Cu2CdI4 (P-42m)

This crystal was derived from Ag2HgI4 (P-42m) by replacing Hg by Cd, then replacing Ag by Cu.

HSE06: hybrid DFT (our DFT code), gave the structure
r2SCAN: meta-GGA DFT (our DFT code), relaxed for itself
PET-OMat-S: machine-learned potential, relaxed for itself
rSCAN: meta-GGA DFT (GPAW), at the HSE06 geometry

Computing times, on virtual CPUs of a shared AMD EPYC server
Method | k-points | One run
HSE06 (our DFT code) | 4×4×5 | 70 s on 4 CPUs
r2SCAN (our DFT code) | 4×4×5 | 58 s on 1 CPU
rSCAN (GPAW) | 4×4×5 | not given
TASK (GPAW) | 4×4×5 | not given
DD-RSH-CAM (our DFT code) | 3×3×3 | 1.7 min on 1 CPU
PET-OMat-S | n/a | under 1 s on 1 CPU
One run is the wall time to compute the 7-atom cell from scratch, at fixed geometry with those k-points, plus any analysis of its bands, orbitals and charges, which differs between methods. One run of DD-RSH-CAM (our DFT code) leaves out the run for its permittivity.

Spin-orbit coupling is left out of the properties listed below, though the crystal holds I. The formation energy's elemental references include the I2 molecule.

Property | Method and value
Band gap (eV) | HSE06 gives 2.44, r2SCAN gives 1.51, rSCAN gives 1.48
Formation energy (eV/atom) | HSE06 gives −0.605, r2SCAN gives −0.552, PET-OMat-S gives −0.455
Volume per atom (Å³) | HSE06 gives 34.35, r2SCAN gives 33.41, PET-OMat-S gives 34.26
Bulk modulus (GPa) | PET-OMat-S gives 21
Harmonic-mean electron mass (m_e) | r2SCAN gives 0.242
Harmonic-mean hole mass (m_e) | r2SCAN gives 0.70

In HSE06 the gap is direct. The tight-binding model GFN1-xTB disagrees on the harmonic-mean hole mass, giving 1.01 m_e. The hybrid DD-RSH-CAM in our DFT code disagrees on the band gap, giving 3.46 eV.

At 0 K, HSE06 finds no imaginary vibration at the zone centre.

{"space_group": "P-42m (No. 111)", "abc_angstrom": [6.197, 6.197, 6.261], "angles": [90, 90, 90], "sites": [["Cu", "2e", 0, 0.5, 0], ["I", "4n", 0.2387, 0.7613, 0.2381], ["Cd", "1b", 0.5, 0.5, 0.5]]}

Cd has 4 I at 2.82 Å; Cu has 4 I at 2.65 Å.